Relaxed structures: Ag8In

Films of Ag8In with (100) faces were cut to different thicknesses. Each has the bulk's composition, and bare surfaces. Indices refer to the conventional cell of the ordered crystal (I4/mmm). On the cubic axes of the simpler crystal in which Ag and In aren't told apart, (100) is of the type {110}. The in-plane lattice was held at the bulk's, and all atoms relaxed.

Ag8In (I4/mmm), relaxed in r2SCAN+D3(BJ)-ATM:
{"group": "I4/mmm", "cell": {"a": 8.708, "c": 4.155}, "sites": [["Ag", "8h", 0.1683, 0.1683, 0.5], ["Ag", "8i", 0, 0.3354, 0], ["In", "2a", 0, 0, 0]]}

The (100) surface of Ag8In (I4/mmm), 4.3 Å film, relaxed in r2SCAN:
9
Lattice="8.7521 0 0 0 4.1708 0 0 0 15.9177" pbc="T T F"
Ag 0 0 6.575
Ag 2.892 0 6.555
Ag 5.86 0 6.555
Ag 1.433 2.085 7.959
In 4.376 2.085 7.959
Ag 7.319 2.085 7.959
Ag 0 0 9.343
Ag 2.892 0 9.362
Ag 5.86 0 9.362

The (100) surface of Ag8In (I4/mmm), 4.3 Å film, relaxed in PBEsol:
9
Lattice="8.6343 0 0 0 4.1355 0 0 0 15.9177" pbc="T T F"
Ag 0 0 6.593
Ag 2.853 0 6.571
Ag 5.781 0 6.571
Ag 1.417 2.068 7.959
In 4.317 2.068 7.959
Ag 7.218 2.068 7.959
Ag 0 0 9.325
Ag 2.853 0 9.347
Ag 5.781 0 9.347

The (100) surface of Ag8In (I4/mmm), 4.3 Å film, relaxed in r2SCAN+D3(BJ)-ATM:
9
Lattice="8.7076 0 0 0 4.1553 0 0 0 15.9177" pbc="T T F"
Ag 0 0 6.572
Ag 2.879 0 6.553
Ag 5.829 0 6.553
Ag 1.426 2.078 7.959
In 4.354 2.078 7.959
Ag 7.281 2.078 7.959
Ag 0 0 9.346
Ag 2.879 0 9.365
Ag 5.829 0 9.365

The (100) surface of Ag8In (I4/mmm), 8.7 Å film, relaxed in r2SCAN:
18
Lattice="8.7521 0 0 0 4.1708 0 0 0 20.2499" pbc="T T F"
Ag 0 0 6.63
Ag 2.865 0 6.571
Ag 5.888 0 6.571
In 4.376 2.085 7.761
Ag 1.44 2.085 7.9
Ag 7.312 2.085 7.9
Ag 0 0 9.466
Ag 2.911 0 9.45
Ag 5.841 0 9.45
Ag 1.465 2.085 10.8
Ag 4.376 2.085 10.784
Ag 7.287 2.085 10.8
Ag 2.936 0 12.35
Ag 5.817 0 12.35
In 0 0 12.489
Ag 4.376 2.085 13.619
Ag 1.511 2.085 13.679
Ag 7.241 2.085 13.679

The (100) surface of Ag8In (I4/mmm), 8.7 Å film, relaxed in PBEsol:
18
Lattice="8.6343 0 0 0 4.1355 0 0 0 20.2499" pbc="T T F"
Ag 2.832 0 6.616
Ag 5.802 0 6.616
Ag 0 0 6.669
In 4.317 2.068 7.815
Ag 1.421 2.068 7.929
Ag 7.213 2.068 7.929
Ag 0 0 9.467
Ag 2.871 0 9.457
Ag 5.764 0 9.457
Ag 1.446 2.068 10.793
Ag 4.317 2.068 10.782
Ag 7.188 2.068 10.793
Ag 2.896 0 12.321
Ag 5.738 0 12.321
In 0 0 12.435
Ag 1.485 2.068 13.633
Ag 4.317 2.068 13.581
Ag 7.149 2.068 13.633

The (100) surface of Ag8In (I4/mmm), 8.7 Å film, relaxed in r2SCAN+D3(BJ)-ATM:
18
Lattice="8.7076 0 0 0 4.1553 0 0 0 20.2499" pbc="T T F"
Ag 0 0 6.635
Ag 2.853 0 6.576
Ag 5.855 0 6.576
In 4.354 2.078 7.778
Ag 1.434 2.078 7.911
Ag 7.274 2.078 7.911
Ag 0 0 9.467
Ag 2.897 0 9.451
Ag 5.811 0 9.451
Ag 1.457 2.078 10.799
Ag 4.354 2.078 10.783
Ag 7.25 2.078 10.799
Ag 2.92 0 12.338
Ag 5.787 0 12.338
In 0 0 12.472
Ag 4.354 2.078 13.615
Ag 1.501 2.078 13.674
Ag 7.206 2.078 13.674

The (100) surface of Ag8In (I4/mmm), 13.0 Å film, relaxed in r2SCAN:
27
Lattice="8.7521 0 0 0 4.1708 0 0 0 24.5821" pbc="T T F"
Ag 0 0 6.57
Ag 2.867 0 6.563
Ag 5.886 0 6.563
In 4.376 2.085 7.776
Ag 1.438 2.085 7.88
Ag 7.315 2.085 7.88
Ag 0 0 9.376
Ag 2.915 0 9.427
Ag 5.837 0 9.427
Ag 1.473 2.085 10.808
Ag 4.376 2.085 10.821
Ag 7.279 2.085 10.808
In 0 0 12.291
Ag 2.935 0 12.291
Ag 5.817 0 12.291
Ag 1.473 2.085 13.774
Ag 4.376 2.085 13.762
Ag 7.279 2.085 13.774
Ag 0 0 15.206
Ag 2.915 0 15.155
Ag 5.837 0 15.155
Ag 1.438 2.085 16.702
Ag 7.315 2.085 16.702
In 4.376 2.085 16.806
Ag 0 0 18.012
Ag 2.867 0 18.019
Ag 5.886 0 18.019

The (100) surface of Ag8In (I4/mmm), 13.0 Å film, relaxed in PBEsol:
27
Lattice="8.6343 0 0 0 4.1355 0 0 0 24.5821" pbc="T T F"
Ag 0 0 6.644
Ag 2.832 0 6.642
Ag 5.803 0 6.642
Ag 1.418 2.068 7.943
In 4.317 2.068 7.852
Ag 7.217 2.068 7.943
Ag 0 0 9.42
Ag 2.874 0 9.46
Ag 5.76 0 9.46
Ag 1.454 2.068 10.831
Ag 4.317 2.068 10.842
Ag 7.181 2.068 10.831
In 0 0 12.291
Ag 2.894 0 12.291
Ag 5.74 0 12.291
Ag 4.317 2.068 13.74
Ag 1.454 2.068 13.751
Ag 7.181 2.068 13.751
Ag 2.874 0 15.122
Ag 5.76 0 15.122
Ag 0 0 15.162
Ag 1.418 2.068 16.639
Ag 7.217 2.068 16.639
In 4.317 2.068 16.73
Ag 0 0 17.938
Ag 2.832 0 17.941
Ag 5.803 0 17.941

The (100) surface of Ag8In (I4/mmm), 13.0 Å film, relaxed in r2SCAN+D3(BJ)-ATM:
27
Lattice="8.7076 0 0 0 4.1553 0 0 0 24.5821" pbc="T T F"
Ag 0 0 6.586
Ag 2.855 0 6.58
Ag 5.853 0 6.58
In 4.354 2.078 7.803
Ag 1.431 2.078 7.902
Ag 7.277 2.078 7.902
Ag 0 0 9.391
Ag 2.901 0 9.436
Ag 5.807 0 9.436
Ag 1.466 2.078 10.817
Ag 4.354 2.078 10.827
Ag 7.242 2.078 10.817
In 0 0 12.291
Ag 2.92 0 12.291
Ag 5.788 0 12.291
Ag 1.466 2.078 13.765
Ag 4.354 2.078 13.755
Ag 7.242 2.078 13.765
Ag 2.901 0 15.146
Ag 5.807 0 15.146
Ag 0 0 15.192
Ag 1.431 2.078 16.68
Ag 7.277 2.078 16.68
In 4.354 2.078 16.779
Ag 0 0 17.996
Ag 2.855 0 18.002
Ag 5.853 0 18.002

The (100) surface of Ag8In (I4/mmm), 17.3 Å film, relaxed in r2SCAN:
36
Lattice="8.7521 0 0 0 4.1708 0 0 0 28.9143" pbc="T T F"
Ag 2.859 0 6.541
Ag 5.893 0 6.541
Ag 0 0 6.559
In 4.376 2.085 7.735
Ag 1.442 2.085 7.865
Ag 7.31 2.085 7.865
Ag 0 0 9.373
Ag 2.914 0 9.4
Ag 5.838 0 9.4
Ag 1.472 2.085 10.792
Ag 4.376 2.085 10.778
Ag 7.28 2.085 10.792
In 0 0 12.301
Ag 2.938 0 12.278
Ag 5.814 0 12.278
Ag 1.475 2.085 13.737
Ag 4.376 2.085 13.68
Ag 7.277 2.085 13.737
Ag 0 0 15.234
Ag 2.901 0 15.177
Ag 5.851 0 15.177
Ag 1.438 2.085 16.636
In 4.376 2.085 16.613
Ag 7.315 2.085 16.636
Ag 0 0 18.136
Ag 2.904 0 18.122
Ag 5.848 0 18.122
Ag 1.462 2.085 19.514
Ag 4.376 2.085 19.542
Ag 7.29 2.085 19.514
Ag 2.934 0 21.049
Ag 5.818 0 21.049
In 0 0 21.179
Ag 1.517 2.085 22.374
Ag 4.376 2.085 22.355
Ag 7.235 2.085 22.374

The (100) surface of Ag8In (I4/mmm), 17.3 Å film, relaxed in PBEsol:
36
Lattice="8.6343 0 0 0 4.1355 0 0 0 28.9143" pbc="T T F"
Ag 2.825 0 6.645
Ag 5.809 0 6.645
Ag 0 0 6.662
In 4.317 2.068 7.847
Ag 1.422 2.068 7.955
Ag 7.212 2.068 7.955
Ag 0 0 9.437
Ag 2.872 0 9.469
Ag 5.762 0 9.469
Ag 1.453 2.068 10.841
Ag 4.317 2.068 10.831
Ag 7.182 2.068 10.841
In 0 0 12.323
Ag 2.898 0 12.309
Ag 5.737 0 12.309
Ag 1.455 2.068 13.744
Ag 4.317 2.068 13.695
Ag 7.179 2.068 13.744
Ag 0 0 15.22
Ag 2.862 0 15.17
Ag 5.772 0 15.17
Ag 1.42 2.068 16.606
In 4.317 2.068 16.591
Ag 7.215 2.068 16.606
Ag 0 0 18.083
Ag 2.864 0 18.073
Ag 5.77 0 18.073
Ag 1.445 2.068 19.446
Ag 7.189 2.068 19.446
Ag 4.317 2.068 19.477
Ag 2.895 0 20.959
Ag 5.739 0 20.959
In 0 0 21.067
Ag 1.492 2.068 22.269
Ag 4.317 2.068 22.252
Ag 7.143 2.068 22.269

The (100) surface of Ag8In (I4/mmm), 17.3 Å film, relaxed in r2SCAN+D3(BJ)-ATM:
36
Lattice="8.7076 0 0 0 4.1553 0 0 0 28.9143" pbc="T T F"
Ag 0 0 6.59
Ag 2.847 0 6.568
Ag 5.86 0 6.568
In 4.354 2.078 7.774
Ag 1.436 2.078 7.901
Ag 7.272 2.078 7.901
Ag 0 0 9.396
Ag 2.899 0 9.423
Ag 5.809 0 9.423
Ag 1.464 2.078 10.812
Ag 4.354 2.078 10.796
Ag 7.244 2.078 10.812
In 0 0 12.311
Ag 2.923 0 12.288
Ag 5.785 0 12.288
Ag 1.467 2.078 13.741
Ag 4.354 2.078 13.684
Ag 7.241 2.078 13.741
Ag 0 0 15.231
Ag 2.887 0 15.174
Ag 5.821 0 15.174
Ag 1.431 2.078 16.627
In 4.354 2.078 16.603
Ag 7.276 2.078 16.627
Ag 0 0 18.119
Ag 2.89 0 18.103
Ag 5.818 0 18.103
Ag 1.455 2.078 19.492
Ag 4.354 2.078 19.518
Ag 7.253 2.078 19.492
Ag 2.918 0 21.013
Ag 5.789 0 21.013
In 0 0 21.141
Ag 1.507 2.078 22.346
Ag 4.354 2.078 22.324
Ag 7.201 2.078 22.346
